Relaxed structures: AlF3

One point defect at a time was put into AlF3: Al interstitial; He interstitial. The perfect cell has 64 atoms. Its lattice was held, and the atoms relaxed.

AlF3 (Pm-3m), relaxed in r2SCAN:
{"group": "Pm-3m", "cell": {"a": 3.595}, "sites": [["Al", "1a", 0, 0, 0], ["F", "3d", 0, 0, 0.5]]}

AlF3 (Pm-3m), relaxed in r2SCAN+D3(BJ)-ATM:
{"group": "Pm-3m", "cell": {"a": 3.591}, "sites": [["Al", "1a", 0, 0, 0], ["F", "3d", 0, 0, 0.5]]}

A neutral Al interstitial in AlF3 (Pm-3m), 64-atom cell, relaxed in r2SCAN:
{"group": "Fm-3m", "cell": {"a": 14.382}, "sites": [["Al", "4a", 0, 0, 0], ["Al", "32f", 0.1244, 0.1244, 0.3756], ["Al", "32f", 0.1275, 0.1275, 0.1275], ["F", "48h", 0, 0.1284, 0.1284], ["F", "48i", 0, 0.1249, 0.3751], ["F", "96k", 0.1255, 0.1255, 0.2509]]}

A neutral Al interstitial in AlF3 (Pm-3m), 64-atom cell, relaxed in PBEsol:
{"group": "Fm-3m", "cell": {"a": 14.438}, "sites": [["Al", "4a", 0, 0, 0], ["Al", "32f", 0.1243, 0.1243, 0.3757], ["Al", "32f", 0.1275, 0.1275, 0.1275], ["F", "48h", 0, 0.1272, 0.1272], ["F", "48i", 0, 0.1249, 0.3751], ["F", "96k", 0.1253, 0.1253, 0.2508]]}

A neutral Al interstitial in AlF3 (Pm-3m), 64-atom cell, relaxed in r2SCAN+D3(BJ)-ATM:
{"group": "Fm-3m", "cell": {"a": 14.363}, "sites": [["Al", "4a", 0, 0, 0], ["Al", "32f", 0.1244, 0.1244, 0.3756], ["Al", "32f", 0.1275, 0.1275, 0.1275], ["F", "48h", 0, 0.1285, 0.1285], ["F", "48i", 0, 0.1249, 0.3751], ["F", "96k", 0.1255, 0.1255, 0.2509]]}

A neutral He interstitial in AlF3 (Pm-3m), 64-atom cell, relaxed in r2SCAN:
{"group": "Fm-3m", "cell": {"a": 14.382}, "sites": [["Al", "32f", 0.125, 0.125, 0.375], ["Al", "32f", 0.1251, 0.1251, 0.1251], ["F", "48h", 0, 0.1254, 0.1254], ["F", "48i", 0, 0.125, 0.375], ["F", "96k", 0.1251, 0.1251, 0.2501], ["He", "4a", 0, 0, 0]]}

A neutral He interstitial in AlF3 (Pm-3m), 64-atom cell, relaxed in PBEsol:
{"group": "Fm-3m", "cell": {"a": 14.438}, "sites": [["Al", "32f", 0.125, 0.125, 0.375], ["Al", "32f", 0.1251, 0.1251, 0.1251], ["F", "48h", 0, 0.1254, 0.1254], ["F", "48i", 0, 0.125, 0.375], ["F", "96k", 0.1251, 0.1251, 0.2501], ["He", "4a", 0, 0, 0]]}

A neutral He interstitial in AlF3 (Pm-3m), 64-atom cell, relaxed in r2SCAN+D3(BJ)-ATM:
{"group": "Fm-3m", "cell": {"a": 14.363}, "sites": [["Al", "32f", 0.125, 0.125, 0.375], ["Al", "32f", 0.1251, 0.1251, 0.1251], ["F", "48h", 0, 0.1254, 0.1254], ["F", "48i", 0, 0.125, 0.375], ["F", "96k", 0.1251, 0.1251, 0.2501], ["He", "4a", 0, 0, 0]]}
